Relaxed structures: Fe3Ge

The amount of Si in Fe3Ge was varied, by putting it in place of one Ge atom in cells of 32 and 16 atoms. In each cell the atoms and the lattice relaxed.

Fe3Ge (Pm-3m), spin-polarized, relaxed in PBEsol (GPAW):
{"group": "Pm-3m", "cell": {"a": 3.597}, "sites": [["Fe", "3c", 0, 0.5, 0.5], ["Ge", "1a", 0, 0, 0]]}

Si substituting for Ge in Fe3Ge (Pm-3m), 12.5% Si, spin-polarized, relaxed in PBEsol (GPAW):
{"group": "Pm-3m", "cell": {"a": 7.18}, "sites": [["Fe", "12i", 0, 0.248, 0.248], ["Fe", "12j", 0.2498, 0.2498, 0.5], ["Ge", "1b", 0.5, 0.5, 0.5], ["Ge", "3c", 0, 0.5, 0.5], ["Ge", "3d", 0, 0, 0.5], ["Si", "1a", 0, 0, 0]]}

Si substituting for Ge in Fe3Ge (Pm-3m), 25% Si, spin-polarized, relaxed in PBEsol (GPAW):
{"group": "Im-3m", "cell": {"a": 7.165}, "sites": [["Fe", "24h", 0, 0.2482, 0.2482], ["Ge", "6b", 0, 0, 0.5], ["Si", "2a", 0, 0, 0]]}
